Monoclinic Ba2SiSe5 from first principles

The starting structure is a calculated one from the Alexandria database (agm003469111).

Structure relaxed by PBEsol in the program GPAW. Also run on that structure: the hybrid HSE06 (VASP) and MVS (VASP). Relaxed separately: r2SCAN (VASP).

Computing times, on virtual CPUs of a shared Intel Xeon server
Method | k-points | One run
PBEsol (GPAW) | 5×5×5 | 84 s on 2 CPUs
r2SCAN (VASP) | 5×5×5 | not given
MVS (VASP) | 5×5×5 | not given
r2SCAN50 (VASP) | 3×3×3 | not given
HSE06 (VASP) | 3×3×3 | not given
One run is the wall time to compute the 8-atom cell from scratch, at fixed geometry with those k-points, plus any analysis of its bands, orbitals and charges, which differs between methods.

MVS is the meta-GGA “made very simple”, a forerunner of SCAN.

The crystal is monoclinic (Cm). Its primitive cell in POSCAR format:
Ba2SiSe5
1.0
4.2665 -5.1859 -0.0221
4.2665 5.1859 -0.0221
-4.2796 0 5.3941
Si Se Ba
1 5 2
Direct
0.1374 0.1374 0.6526
0.2978 0.2978 0.0679
0.3777 0.3777 0.5833
0.7046 0.7046 0.9768
0.1837 0.7933 0.5069
0.7933 0.1837 0.5069
0.7585 0.2434 0.0029
0.2434 0.7585 0.0029

Si has 4 Se at 2.26 to 2.38 Å.

Band gap (eV): PBEsol gives 0.85, HSE06 gives 1.76, r2SCAN gives 1.28, MVS gives 1.43
Formation energy (eV/atom): PBEsol gives −1.204, r2SCAN gives −1.412
Volume per atom (Å³): PBEsol gives 29.72, r2SCAN gives 31.08
Harmonic-mean electron mass (m_e): PBEsol gives 0.899, r2SCAN gives 0.991, MVS gives 1.210
Harmonic-mean hole mass (m_e): PBEsol gives 0.69, r2SCAN gives 0.83, MVS gives 0.82

In PBEsol the valence edge is mainly Se p; the conduction edge is mainly Se p. r2SCAN50 typically makes a semiconductor's gap 2.2 eV too wide. The hybrid r2SCAN50 in the program VASP disagrees on the band gap, giving 4.08 eV. The machine-learned potential MACE-MPA-0 has no result, as it relaxes the crystal to another structure.